Relaxed structures: BaPtBiO6

One point defect at a time was put into BaPtBiO6: O interstitial; Bi interstitial; Cu interstitial. The perfect cell has 27 atoms. Its lattice was held, and the atoms relaxed.

BaPtBiO6 (P312), relaxed in r2SCAN+D3(BJ)-ATM:
{"group": "P312", "cell": {"a": 5.436, "c": 5.731}, "sites": [["Ba", "1a", 0, 0, 0], ["Bi", "1f", "2/3", "1/3", 0.5], ["O", "6l", 0.0226, 0.3831, 0.3047], ["Pt", "1d", "1/3", "2/3", 0.5]]}

A neutral O interstitial in BaPtBiO6 (P312), 27-atom cell, relaxed in r2SCAN:
28
Lattice="2.7234 4.7171 -5.7631 2.7234 -4.7171 -5.7631 -5.4468 0 -5.7631" pbc="T T T"
O -1.059 1.784 -13.428
O -0.9 -1.812 -13.33
O 2.102 0.148 -13.278
Ba 0.022 -0.01 -11.605
Ba -2.691 -4.683 -11.536
O -1.496 -3.022 -9.763
O 1.019 -1.819 -9.821
O 3.401 0.141 -9.811
O -1.9 0.167 -9.756
O -1.786 2.969 -9.77
O 0.912 1.479 -9.561
Pt 0.125 -3.156 -8.667
Bi 2.796 -1.558 -8.698
Pt -2.689 1.579 -8.684
Bi -2.529 -1.563 -8.626
Pt 2.639 1.542 -8.632
Bi -0.011 3.171 -8.64
O 1.753 -3.062 -7.601
O -3.422 0.069 -7.621
O -0.744 -1.761 -7.541
O -1.178 1.811 -7.477
O 1.74 2.85 -7.454
O 2.205 0.07 -7.437
Ba 0.046 0.251 -5.889
O 1.576 -1.784 -4.67
O 0.285 -1.833 -4.238
O 1.168 1.712 -4.067
O -1.936 0.073 -4.014

A neutral O interstitial in BaPtBiO6 (P312), 27-atom cell, relaxed in PBEsol:
28
Lattice="2.728 4.725 -5.6713 2.728 -4.725 -5.6713 -5.4559 0 -5.6713" pbc="T T T"
O -1.071 1.78 -13.196
O -0.886 -1.812 -13.102
O 2.098 0.162 -13.049
Ba -2.698 -4.695 -11.352
Ba 0.02 -0.006 -11.422
O 0.999 -1.821 -9.676
O 3.414 0.155 -9.666
O -1.498 -3.052 -9.615
O -1.897 0.185 -9.618
O -1.806 2.977 -9.625
O 0.929 1.472 -9.421
Bi 2.798 -1.56 -8.557
Pt 0.122 -3.16 -8.528
Bi -2.535 -1.563 -8.495
Pt 2.647 1.544 -8.491
Pt -2.696 1.585 -8.546
Bi -0.009 3.177 -8.5
O 1.748 -3.08 -7.467
O -3.439 0.088 -7.492
O -0.734 -1.765 -7.411
O -1.178 1.79 -7.35
O 2.21 0.081 -7.292
O 1.756 2.853 -7.317
Ba 0.049 0.242 -5.795
O 1.571 -1.796 -4.63
O 0.287 -1.83 -4.179
O -1.928 0.087 -3.959
O 1.173 1.704 -4.015

A neutral O interstitial in BaPtBiO6 (P312), 27-atom cell, relaxed in r2SCAN+D3(BJ)-ATM:
28
Lattice="2.7182 4.7081 -5.7313 2.7182 -4.7081 -5.7313 -5.4365 0 -5.7313" pbc="T T T"
O -0.901 -1.809 -13.251
O -1.055 1.785 -13.345
O 2.101 0.147 -13.199
Ba -2.686 -4.675 -11.474
Ba 0.021 -0.008 -11.544
O 1.016 -1.815 -9.776
O 3.397 0.142 -9.76
O -1.496 -3.018 -9.717
O -1.894 0.168 -9.708
O -1.78 2.964 -9.723
O 0.908 1.468 -9.503
Bi 2.789 -1.555 -8.652
Pt 0.124 -3.15 -8.622
Bi -2.526 -1.56 -8.583
Pt 2.636 1.538 -8.579
Pt -2.684 1.578 -8.637
Bi -0.008 3.165 -8.591
O 1.751 -3.056 -7.556
O -3.419 0.069 -7.579
O -0.745 -1.758 -7.496
O 2.211 0.065 -7.382
O -1.18 1.814 -7.426
O 1.734 2.842 -7.401
Ba 0.046 0.25 -5.859
O 1.572 -1.785 -4.652
O 0.282 -1.826 -4.214
O 1.168 1.715 -4.055
O -1.932 0.07 -4

A neutral Bi interstitial in BaPtBiO6 (P312), 27-atom cell, relaxed in r2SCAN:
{"group": "R32", "cell": {"a": 9.434, "c": 17.289}, "sites": [["Ba", "9d", 0, 0.3763, 0], ["Bi", "3a", 0, 0, 0], ["Bi", "9e", 0, 0.6675, 0.5], ["O", "18f", 0.0755, 0.875, 0.7628], ["O", "18f", 0.0853, 0.8855, 0.4364], ["O", "18f", 0.0957, 0.8979, 0.1003], ["Pt", "3b", 0, 0, 0.5], ["Pt", "6c", 0, 0, 0.1722]]}

A neutral Bi interstitial in BaPtBiO6 (P312), 27-atom cell, relaxed in PBEsol:
{"group": "R32", "cell": {"a": 9.45, "c": 17.014}, "sites": [["Ba", "9d", 0, 0.3747, 0], ["Bi", "3a", 0, 0, 0], ["Bi", "9e", 0, 0.6675, 0.5], ["O", "18f", 0.0749, 0.8755, 0.7606], ["O", "18f", 0.0862, 0.888, 0.4357], ["O", "18f", 0.098, 0.1969, 0.1013], ["Pt", "3b", 0, 0, 0.5], ["Pt", "6c", 0, 0, 0.1738]]}

A neutral Bi interstitial in BaPtBiO6 (P312), 27-atom cell, relaxed in r2SCAN+D3(BJ)-ATM:
{"group": "R32", "cell": {"a": 9.416, "c": 17.194}, "sites": [["Ba", "9d", 0, 0.3756, 0], ["Bi", "3a", 0, 0, 0], ["Bi", "9e", 0, 0.6677, 0.5], ["O", "18f", 0.0751, 0.8742, 0.762], ["O", "18f", 0.0849, 0.8853, 0.436], ["O", "18f", 0.0968, 0.8987, 0.1006], ["Pt", "3b", 0, 0, 0.5], ["Pt", "6c", 0, 0, 0.1728]]}

A neutral Cu interstitial in BaPtBiO6 (P312), 27-atom cell, relaxed in r2SCAN:
28
Lattice="2.7234 4.7171 -5.7631 2.7234 -4.7171 -5.7631 -5.4468 0 -5.7631" pbc="T T T"
O -0.685 -1.899 -13.193
O 2.08 0.189 -13.247
O -1.067 1.835 -13.209
Ba -0.038 0.059 -11.735
Ba -2.651 4.679 -11.486
O -2.018 0.046 -9.923
O -1.585 -3.002 -9.717
O -1.629 2.906 -9.748
O 0.921 -1.449 -9.548
O 3.607 0.066 -9.546
O 1.032 1.312 -9.503
Bi -2.791 -1.589 -8.758
Pt -2.599 1.501 -8.702
Pt 0.072 -3.032 -8.604
Cu 0.072 -0.029 -8.604
Bi 0.072 3.27 -8.604
Bi 2.935 -1.589 -8.45
Pt 2.743 1.501 -8.506
O -0.777 -1.449 -7.66
O -3.463 0.066 -7.662
O -0.888 1.312 -7.705
O 1.729 -3.002 -7.491
O 1.773 2.906 -7.46
O 2.162 0.046 -7.285
Ba 0.181 0.059 -5.474
O 0.829 -1.899 -4.016
O -1.936 0.189 -3.961
O 1.211 1.835 -3.999

A neutral Cu interstitial in BaPtBiO6 (P312), 27-atom cell, relaxed in PBEsol:
28
Lattice="2.728 4.725 -5.6713 2.728 -4.725 -5.6713 -5.4559 0 -5.6713" pbc="T T T"
O -0.676 -1.902 -12.974
O 2.078 0.207 -13.025
O -1.079 1.82 -12.985
Ba -0.029 0.05 -11.56
Ba -2.656 4.688 -11.303
O -2.008 0.065 -9.778
O -1.571 -3.02 -9.578
O -1.661 2.912 -9.602
O 0.915 -1.467 -9.414
O 3.612 0.08 -9.411
O 1.049 1.317 -9.367
Bi -2.788 -1.593 -8.616
Pt -2.602 1.505 -8.563
Pt 0.072 -3.037 -8.467
Cu 0.072 -0.028 -8.467
Bi 0.072 3.275 -8.467
Pt 2.746 1.505 -8.371
Bi 2.932 -1.593 -8.319
O -0.905 1.317 -7.567
O -0.771 -1.467 -7.52
O -3.468 0.08 -7.524
O 1.715 -3.02 -7.357
O 1.805 2.912 -7.332
O 2.152 0.065 -7.157
Ba 0.173 0.05 -5.374
O 0.82 -1.902 -3.961
O -1.934 0.207 -3.91
O 1.223 1.82 -3.95

A neutral Cu interstitial in BaPtBiO6 (P312), 27-atom cell, relaxed in r2SCAN+D3(BJ)-ATM:
28
Lattice="2.7182 4.7081 -5.7313 2.7182 -4.7081 -5.7313 -5.4365 0 -5.7313" pbc="T T T"
O 2.079 0.187 -13.167
O -0.684 -1.899 -13.113
O -1.066 1.839 -13.125
Ba -0.035 0.06 -11.672
Ba -2.646 4.669 -11.422
O -2.013 0.045 -9.877
O -1.583 -2.998 -9.669
O -1.623 2.9 -9.703
O 0.921 -1.447 -9.502
O 3.604 0.067 -9.495
O 1.031 1.311 -9.456
Bi -2.785 -1.586 -8.712
Pt -2.595 1.499 -8.657
Pt 0.072 -3.028 -8.557
Cu 0.072 -0.03 -8.557
Bi 0.072 3.261 -8.557
Pt 2.738 1.499 -8.456
Bi 2.929 -1.586 -8.402
O -0.888 1.311 -7.658
O -0.778 -1.447 -7.612
O -3.461 0.067 -7.619
O 1.726 -2.998 -7.444
O 1.767 2.9 -7.41
O 2.157 0.045 -7.236
Ba 0.178 0.06 -5.441
O 0.827 -1.899 -4.001
O 1.21 1.839 -3.988
O -1.935 0.187 -3.947
